Relaxed structures: Li3TaO4

A uniaxial stress strained Li3TaO4 along [001]. Positive strain is tensile. The atoms and the rest of the lattice relaxed, so that the only stress is the imposed one.

Li3TaO4 (C2/c), relaxed in HSE06 (VASP):
{"group": "C2/c", "cell": {"a": 8.494, "b": 8.506, "c": 9.274, "beta": 117.11}, "sites": [["Li", "8f", 0.0391, 0.1002, 0.6249], ["Li", "8f", 0.1804, 0.376, 0.863], ["Li", "8f", 0.1873, 0.1187, 0.3868], ["O", "8f", 0.0576, 0.3915, 0.6124], ["O", "8f", 0.0602, 0.1381, 0.117], ["O", "8f", 0.1644, 0.3761, 0.3624], ["O", "8f", 0.196, 0.1247, 0.867], ["Ta", "8f", 0.0793, 0.3588, 0.1249]]}

Li3TaO4 (C2/c), -1% uniaxial strain along [001], relaxed in HSE06 (VASP):
{"group": "C2/c", "cell": {"a": 8.501, "b": 8.549, "c": 9.182, "beta": 117.09}, "sites": [["Li", "8f", 0.0393, 0.0992, 0.6253], ["Li", "8f", 0.1809, 0.3771, 0.8629], ["Li", "8f", 0.187, 0.1188, 0.3862], ["O", "8f", 0.0581, 0.3926, 0.6141], ["O", "8f", 0.0605, 0.1385, 0.117], ["O", "8f", 0.1644, 0.3755, 0.3635], ["O", "8f", 0.1963, 0.1243, 0.8676], ["Ta", "8f", 0.0792, 0.3583, 0.1242]]}

Li3TaO4 (C2/c), -1% uniaxial strain along [001], relaxed in PBEsol (VASP):
{"group": "C2/c", "cell": {"a": 8.476, "b": 8.523, "c": 9.185, "beta": 117.0}, "sites": [["Li", "8f", 0.0416, 0.1018, 0.6254], ["Li", "8f", 0.1822, 0.3769, 0.8645], ["Li", "8f", 0.1867, 0.1188, 0.3848], ["O", "8f", 0.0587, 0.3912, 0.6148], ["O", "8f", 0.0608, 0.1369, 0.1185], ["O", "8f", 0.1663, 0.3759, 0.3644], ["O", "8f", 0.1954, 0.1248, 0.8689], ["Ta", "8f", 0.079, 0.3584, 0.1242]]}

Li3TaO4 (C2/c), -1% uniaxial strain along [001], relaxed in r2SCAN (VASP):
{"group": "C2/c", "cell": {"a": 8.484, "b": 8.538, "c": 9.184, "beta": 117.08}, "sites": [["Li", "8f", 0.0405, 0.099, 0.6256], ["Li", "8f", 0.1815, 0.3767, 0.8635], ["Li", "8f", 0.1866, 0.119, 0.3861], ["O", "8f", 0.0586, 0.3916, 0.6149], ["O", "8f", 0.0611, 0.137, 0.1182], ["O", "8f", 0.1664, 0.3752, 0.3643], ["O", "8f", 0.1953, 0.1248, 0.8689], ["Ta", "8f", 0.0798, 0.3577, 0.1241]]}

Li3TaO4 (C2/c), +1% uniaxial strain along [001], relaxed in HSE06 (VASP):
{"group": "C2/c", "cell": {"a": 8.481, "b": 8.463, "c": 9.348, "beta": 116.83}, "sites": [["Li", "8f", 0.0503, 0.3685, 0.1136], ["Li", "8f", 0.0668, 0.1255, 0.6361], ["Li", "8f", 0.1654, 0.1479, 0.3752], ["O", "8f", 0.0535, 0.3733, 0.639], ["O", "8f", 0.0792, 0.125, 0.1335], ["O", "8f", 0.1928, 0.3877, 0.3829], ["O", "8f", 0.1965, 0.1403, 0.8894], ["Ta", "8f", 0.2038, 0.3906, 0.8746]]}

Li3TaO4 (C2/c), +1% uniaxial strain along [001], relaxed in PBEsol (VASP):
{"group": "C2/c", "cell": {"a": 8.458, "b": 8.44, "c": 9.346, "beta": 116.71}, "sites": [["Li", "8f", 0.0514, 0.3686, 0.1153], ["Li", "8f", 0.0664, 0.1255, 0.6344], ["Li", "8f", 0.168, 0.1452, 0.3751], ["O", "8f", 0.0545, 0.3729, 0.6382], ["O", "8f", 0.0771, 0.1246, 0.1322], ["O", "8f", 0.1918, 0.3862, 0.3815], ["O", "8f", 0.1964, 0.1389, 0.8886], ["Ta", "8f", 0.2035, 0.3905, 0.8747]]}

Li3TaO4 (C2/c), +1% uniaxial strain along [001], relaxed in r2SCAN (VASP):
{"group": "C2/c", "cell": {"a": 8.463, "b": 8.461, "c": 9.336, "beta": 116.69}, "sites": [["Li", "8f", 0.0514, 0.3685, 0.1144], ["Li", "8f", 0.0664, 0.1262, 0.6344], ["Li", "8f", 0.1676, 0.1474, 0.3749], ["O", "8f", 0.0546, 0.3734, 0.6381], ["O", "8f", 0.077, 0.1247, 0.1321], ["O", "8f", 0.1922, 0.3863, 0.3817], ["O", "8f", 0.1963, 0.1393, 0.8885], ["Ta", "8f", 0.2041, 0.3911, 0.8749]]}

Li3TaO4 (C2/c), +2% uniaxial strain along [001], relaxed in HSE06 (VASP):
{"group": "C2/c", "cell": {"a": 8.465, "b": 8.42, "c": 9.409, "beta": 116.34}, "sites": [["Li", "8f", 0.0505, 0.3682, 0.1143], ["Li", "8f", 0.0658, 0.125, 0.6347], ["Li", "8f", 0.1671, 0.1459, 0.3754], ["O", "8f", 0.055, 0.3724, 0.6405], ["O", "8f", 0.0794, 0.1247, 0.1339], ["O", "8f", 0.1923, 0.3874, 0.3828], ["O", "8f", 0.1979, 0.1391, 0.8913], ["Ta", "8f", 0.203, 0.39, 0.8742]]}

Li3TaO4 (C2/c), +2% uniaxial strain along [001], relaxed in PBEsol (VASP):
{"group": "C2/c", "cell": {"a": 8.446, "b": 8.402, "c": 9.4, "beta": 116.21}, "sites": [["Li", "8f", 0.0515, 0.3686, 0.1158], ["Li", "8f", 0.0656, 0.1251, 0.6332], ["Li", "8f", 0.169, 0.1436, 0.3753], ["O", "8f", 0.0558, 0.3723, 0.6395], ["O", "8f", 0.0773, 0.1244, 0.1327], ["O", "8f", 0.1915, 0.3858, 0.3814], ["O", "8f", 0.1977, 0.1378, 0.8904], ["Ta", "8f", 0.2029, 0.3899, 0.8742]]}

Li3TaO4 (C2/c), +2% uniaxial strain along [001], relaxed in r2SCAN (VASP):
{"group": "C2/c", "cell": {"a": 8.459, "b": 8.412, "c": 9.393, "beta": 116.23}, "sites": [["Li", "8f", 0.0504, 0.3686, 0.1137], ["Li", "8f", 0.066, 0.1253, 0.6338], ["Li", "8f", 0.1679, 0.1446, 0.3744], ["O", "8f", 0.0557, 0.3729, 0.6394], ["O", "8f", 0.0774, 0.1244, 0.1326], ["O", "8f", 0.1921, 0.3858, 0.3818], ["O", "8f", 0.1975, 0.138, 0.8903], ["Ta", "8f", 0.2035, 0.3906, 0.8742]]}

Li3TaO4 (C2/c), +2% uniaxial strain along [001], other dimensions held, relaxed in HSE06 (VASP):
{"group": "C2/c", "cell": {"a": 8.53, "b": 8.505, "c": 9.358, "beta": 116.34}, "sites": [["Li", "8f", 0.0508, 0.3686, 0.1138], ["Li", "8f", 0.0661, 0.1246, 0.6347], ["Li", "8f", 0.165, 0.1477, 0.3756], ["O", "8f", 0.0535, 0.3722, 0.6395], ["O", "8f", 0.0813, 0.125, 0.1348], ["O", "8f", 0.1926, 0.3894, 0.3834], ["O", "8f", 0.1977, 0.1407, 0.8906], ["Ta", "8f", 0.2028, 0.3897, 0.8739]]}

Li3TaO4 (C2/c), +2% uniaxial strain along [001], other dimensions held, relaxed in PBEsol (VASP):
{"group": "C2/c", "cell": {"a": 8.504, "b": 8.479, "c": 9.36, "beta": 116.23}, "sites": [["Li", "8f", 0.0517, 0.369, 0.1154], ["Li", "8f", 0.0659, 0.1248, 0.6339], ["Li", "8f", 0.1674, 0.1455, 0.3756], ["O", "8f", 0.0545, 0.372, 0.6388], ["O", "8f", 0.079, 0.1247, 0.1336], ["O", "8f", 0.1916, 0.3876, 0.382], ["O", "8f", 0.1975, 0.1393, 0.8899], ["Ta", "8f", 0.2027, 0.3897, 0.874]]}

Li3TaO4 (C2/c), +2% uniaxial strain along [001], other dimensions held, relaxed in r2SCAN (VASP):
{"group": "C2/c", "cell": {"a": 8.511, "b": 8.496, "c": 9.353, "beta": 116.23}, "sites": [["Li", "8f", 0.0506, 0.3695, 0.1135], ["Li", "8f", 0.0658, 0.1252, 0.6335], ["Li", "8f", 0.1666, 0.1475, 0.375], ["O", "8f", 0.0546, 0.3728, 0.6387], ["O", "8f", 0.0788, 0.1249, 0.1333], ["O", "8f", 0.1924, 0.3878, 0.3824], ["O", "8f", 0.1972, 0.1397, 0.8897], ["Ta", "8f", 0.2035, 0.3903, 0.8741]]}
